Relaxed structures: BaSr

In BaSr, one Ba atom in 18 was replaced by K or La. All runs used one cell of 36 atoms, in which the atoms and the lattice relaxed.

BaSr (P63/mmc), relaxed in r2SCAN:
{"group": "P6_3/mmc", "cell": {"a": 4.397, "c": 14.484}, "sites": [["Ba", "2d", "1/3", "2/3", 0.75], ["Sr", "2a", 0, 0, 0]]}

BaSr (P63/mmc), relaxed in PBEsol:
{"group": "P6_3/mmc", "cell": {"a": 4.26, "c": 13.98}, "sites": [["Ba", "2c", "1/3", "2/3", 0.25], ["Sr", "2a", 0, 0, 0]]}

BaSr (P63/mmc), relaxed in r2SCAN+D3(BJ)-ATM:
{"group": "P6_3/mmc", "cell": {"a": 4.362, "c": 14.381}, "sites": [["Ba", "2d", "1/3", "2/3", 0.75], ["Sr", "2a", 0, 0, 0]]}

BaSr (P63/mmc), relaxed in HSE06:
{"group": "P6_3/mmc", "cell": {"a": 4.43, "c": 14.488}, "sites": [["Ba", "2d", "1/3", "2/3", 0.75], ["Sr", "2a", 0, 0, 0]]}

BaSr (P63/mmc), relaxed in HSEsol:
{"group": "P6_3/mmc", "cell": {"a": 4.346, "c": 14.264}, "sites": [["Ba", "2c", "1/3", "2/3", 0.25], ["Sr", "2a", 0, 0, 0]]}

K substituting for Ba in BaSr (P63/mmc), 1 in 18, relaxed in r2SCAN:
{"group": "P-6m2", "cell": {"a": 13.211, "c": 14.499}, "sites": [["Ba", "1c", "1/3", "2/3", 0], ["Ba", "1e", "2/3", "1/3", 0], ["Ba", "3k", 0.1106, 0.2211, 0.5], ["Ba", "3k", 0.1114, 0.5557, 0.5], ["Ba", "3k", 0.4442, 0.2221, 0.5], ["Ba", "6l", 0.3338, 0.0002, 0], ["K", "1a", 0, 0, 0], ["Sr", "6n", 0.2225, 0.1112, 0.2512], ["Sr", "6n", 0.2227, 0.4454, 0.2503], ["Sr", "6n", 0.5554, 0.1108, 0.2492]]}

K substituting for Ba in BaSr (P63/mmc), 1 in 18, relaxed in PBEsol:
{"group": "P-6m2", "cell": {"a": 12.8, "c": 14.007}, "sites": [["Ba", "1c", "1/3", "2/3", 0], ["Ba", "1e", "2/3", "1/3", 0], ["Ba", "3k", 0.1106, 0.2212, 0.5], ["Ba", "3k", 0.1114, 0.5557, 0.5], ["Ba", "3k", 0.4439, 0.2219, 0.5], ["Ba", "6l", 0.3346, 0.0004, 0], ["K", "1a", 0, 0, 0], ["Sr", "6n", 0.2226, 0.4452, 0.2503], ["Sr", "6n", 0.223, 0.1115, 0.2515], ["Sr", "6n", 0.5553, 0.1107, 0.2495]]}

K substituting for Ba in BaSr (P63/mmc), 1 in 18, relaxed in r2SCAN+D3(BJ)-ATM:
{"group": "P-6m2", "cell": {"a": 13.103, "c": 14.398}, "sites": [["Ba", "1c", "1/3", "2/3", 0], ["Ba", "1e", "2/3", "1/3", 0], ["Ba", "3k", 0.1106, 0.2211, 0.5], ["Ba", "3k", 0.1114, 0.5557, 0.5], ["Ba", "3k", 0.4442, 0.2221, 0.5], ["Ba", "6l", 0.3337, 0.0002, 0], ["K", "1a", 0, 0, 0], ["Sr", "6n", 0.2224, 0.1112, 0.2511], ["Sr", "6n", 0.2227, 0.4454, 0.2504], ["Sr", "6n", 0.5554, 0.1108, 0.2492]]}

K substituting for Ba in BaSr (P63/mmc), 1 in 18, relaxed in HSE06:
{"group": "P-6m2", "cell": {"a": 13.311, "c": 14.507}, "sites": [["Ba", "1c", "1/3", "2/3", 0], ["Ba", "1e", "2/3", "1/3", 0], ["Ba", "3k", 0.1105, 0.221, 0.5], ["Ba", "3k", 0.1116, 0.5558, 0.5], ["Ba", "3k", 0.4443, 0.2221, 0.5], ["Ba", "6l", 0.3344, 0.0005, 0], ["K", "1a", 0, 0, 0], ["Sr", "6n", 0.2228, 0.1114, 0.2514], ["Sr", "6n", 0.223, 0.4459, 0.2502], ["Sr", "6n", 0.5554, 0.1108, 0.249]]}

K substituting for Ba in BaSr (P63/mmc), 1 in 18, relaxed in HSEsol:
{"group": "P-6m2", "cell": {"a": 13.059, "c": 14.287}, "sites": [["Ba", "1c", "1/3", "2/3", 0], ["Ba", "1e", "2/3", "1/3", 0], ["Ba", "3k", 0.1105, 0.221, 0.5], ["Ba", "3k", 0.1116, 0.5558, 0.5], ["Ba", "3k", 0.4441, 0.222, 0.5], ["Ba", "6l", 0.3345, 0.0005, 0], ["K", "1a", 0, 0, 0], ["Sr", "6n", 0.2228, 0.1114, 0.2514], ["Sr", "6n", 0.2229, 0.4458, 0.2503], ["Sr", "6n", 0.5554, 0.1107, 0.2491]]}

La substituting for Ba in BaSr (P63/mmc), 1 in 18, relaxed in r2SCAN:
{"group": "P-6m2", "cell": {"a": 13.116, "c": 14.397}, "sites": [["Ba", "1c", "1/3", "2/3", 0], ["Ba", "1e", "2/3", "1/3", 0], ["Ba", "3k", 0.1107, 0.2213, 0.5], ["Ba", "3k", 0.1112, 0.5556, 0.5], ["Ba", "3k", 0.4436, 0.2218, 0.5], ["Ba", "6l", 0.0005, 0.3267, 0], ["La", "1a", 0, 0, 0], ["Sr", "6n", 0.2179, 0.109, 0.2443], ["Sr", "6n", 0.2223, 0.4446, 0.251], ["Sr", "6n", 0.5556, 0.1112, 0.2495]]}

La substituting for Ba in BaSr (P63/mmc), 1 in 18, relaxed in PBEsol:
{"group": "P-6m2", "cell": {"a": 12.708, "c": 13.902}, "sites": [["Ba", "1c", "1/3", "2/3", 0], ["Ba", "1e", "2/3", "1/3", 0], ["Ba", "3k", 0.1108, 0.2216, 0.5], ["Ba", "3k", 0.111, 0.5555, 0.5], ["Ba", "3k", 0.4438, 0.2219, 0.5], ["Ba", "6l", 0.0005, 0.327, 0], ["La", "1a", 0, 0, 0], ["Sr", "6n", 0.2178, 0.1089, 0.2445], ["Sr", "6n", 0.2222, 0.4444, 0.2508], ["Sr", "6n", 0.5555, 0.1111, 0.2493]]}

La substituting for Ba in BaSr (P63/mmc), 1 in 18, relaxed in r2SCAN+D3(BJ)-ATM:
{"group": "P-6m2", "cell": {"a": 13.009, "c": 14.296}, "sites": [["Ba", "1c", "1/3", "2/3", 0], ["Ba", "1e", "2/3", "1/3", 0], ["Ba", "3k", 0.1107, 0.2213, 0.5], ["Ba", "3k", 0.1112, 0.5556, 0.5], ["Ba", "3k", 0.4435, 0.2218, 0.5], ["Ba", "6l", 0.0005, 0.3269, 0], ["La", "1a", 0, 0, 0], ["Sr", "6n", 0.2181, 0.1091, 0.2444], ["Sr", "6n", 0.2223, 0.4446, 0.251], ["Sr", "6n", 0.5556, 0.1112, 0.2495]]}

La substituting for Ba in BaSr (P63/mmc), 1 in 18, relaxed in HSE06:
{"group": "P-6m2", "cell": {"a": 13.205, "c": 14.419}, "sites": [["Ba", "1c", "1/3", "2/3", 0], ["Ba", "1e", "2/3", "1/3", 0], ["Ba", "3k", 0.1107, 0.2214, 0.5], ["Ba", "3k", 0.1112, 0.5556, 0.5], ["Ba", "3k", 0.4438, 0.2219, 0.5], ["Ba", "6l", 0.0005, 0.3267, 0], ["La", "1a", 0, 0, 0], ["Sr", "6n", 0.2175, 0.1088, 0.2444], ["Sr", "6n", 0.2222, 0.4445, 0.2509], ["Sr", "6n", 0.5556, 0.1113, 0.2496]]}

La substituting for Ba in BaSr (P63/mmc), 1 in 18, relaxed in HSEsol:
{"group": "P-6m2", "cell": {"a": 12.954, "c": 14.199}, "sites": [["Ba", "1c", "1/3", "2/3", 0], ["Ba", "1e", "2/3", "1/3", 0], ["Ba", "3k", 0.1107, 0.2215, 0.5], ["Ba", "3k", 0.1112, 0.5556, 0.5], ["Ba", "3k", 0.4438, 0.2219, 0.5], ["Ba", "6l", 0.0004, 0.3268, 0], ["La", "1a", 0, 0, 0], ["Sr", "6n", 0.2179, 0.109, 0.2446], ["Sr", "6n", 0.2222, 0.4445, 0.2509], ["Sr", "6n", 0.5556, 0.1113, 0.2496]]}
